Relaxed structures: Ge3SSeTe

One point defect at a time was put into strained Ge3SSeTe: Te-on-S antisite; S interstitial; Te interstitial. The perfect cell has 24 atoms. Its lattice was held, and the atoms relaxed.

A neutral Te-on-S antisite in Ge3SSeTe (Cm), under -1.5% of biaxial strain in the (11-20) plane, 24-atom cell, relaxed in PBE (GPAW):
24
Lattice="0 -6.8408 4.0264 0 6.8408 4.0264 -10.2639 0 -4.0264" pbc="T T T"
Ge -6.858 -1.123 -1.983
Te -8.485 1.137 -2.003
Ge -6.922 -4.577 0
Te -8.491 -2.27 0
Ge -3.467 -2.298 0
Ge -0.295 -0.157 0
Se -4.857 -0.015 0
Ge -6.854 2.23 0
Te -8.351 4.555 0
Ge -0.295 -3.325 1.874
Ge -3.557 -5.711 1.99
Se -4.865 -3.42 2.01
Ge -6.858 -1.123 1.983
S -1.567 -1.148 1.977
Te -8.485 1.137 2.003
Ge -3.557 1.13 2.036
Se -4.865 3.421 2.017
Ge -0.295 3.516 2.152
Te -1.643 -4.554 4.026
Ge -3.579 -2.255 4.026
Se -4.979 0.011 4.026
Ge -0.378 -0.001 4.026
S -1.568 2.306 4.026
S -1.567 -1.148 6.076

A neutral S interstitial in Ge3SSeTe (Cm), under -1.5% of biaxial strain in the (11-20) plane, 24-atom cell, relaxed in PBE (GPAW):
25
Lattice="0 -6.8408 4.0264 0 6.8408 4.0264 -10.2639 0 -4.0264" pbc="T T T"
Te -8.577 1.15 -2.008
Se -4.93 0.056 -0.122
Ge -6.851 2.296 -0.069
Te -8.486 4.568 -0.05
Te -8.449 -2.268 0.016
Ge -6.829 -4.54 0.082
S -2.124 -0.693 1.213
Se -4.808 -3.375 2.001
Ge -6.796 -1.222 2.031
Te -8.316 1.153 2.033
Ge -3.622 1.249 1.956
Se -5.336 3.429 2.032
Ge -6.886 5.65 2.02
Ge -0.188 -3.616 2.069
Ge -0.267 3.301 2.114
S -1.461 -1.593 2.917
S -1.461 -4.611 3.903
Ge -3.624 4.515 3.898
Se -4.769 -0.012 3.969
S -1.557 2.301 4.042
Ge -3.623 -2.374 4.162
Ge -0.181 0.133 4.257
Ge -3.36 1.089 6.011
S -1.508 -0.984 6.051
Ge -0.199 0.099 7.881

A neutral Te interstitial in Ge3SSeTe (Cm), under -1.5% of biaxial strain in the (11-20) plane, 24-atom cell, relaxed in PBE (GPAW):
25
Lattice="0 -6.8408 4.0264 0 6.8408 4.0264 -10.2639 0 -4.0264" pbc="T T T"
Te -8.837 0.888 -2.033
Ge -6.979 -1.218 -1.721
Te -8.898 -2.535 0.004
Ge -0.745 -0.314 0.004
Se -4.978 -0.25 0.004
Ge -7.02 1.727 0.004
S -10.116 4.262 0.004
Te -7.749 4.358 0.004
Ge -6.979 -1.218 1.729
Ge -0.734 3.227 1.863
Ge -3.664 -5.847 2.033
Se -5.183 -3.67 1.994
Te -8.837 0.888 2.041
Ge -3.664 0.994 2.001
Se -5.183 3.171 2.04
S -2.004 -1.387 2.141
Ge -0.734 -3.614 2.172
S -2.169 -4.691 4.03
Ge -3.709 -2.642 4.03
Ge -0.702 -0.365 4.03
Te -5.266 -0.189 4.03
Ge -7.202 2.018 4.03
Se -2.048 1.958 4.03
Ge -3.765 4.22 4.03
S -2.004 -1.387 5.92
